Relaxed structures: Ge

In pure Ge, every Ge atom was replaced by C, Al or Sn. Each began in the structure of Ge, and the atoms and the lattice relaxed within its symmetry.

Al (Ia-3d), unstable to distortion according to a learned potential, relaxed in LDA (GPAW):
{"group": "Ia-3d", "cell": {"a": 7.122}, "sites": [["Al", "16b", 0.125, 0.125, 0.125]]}
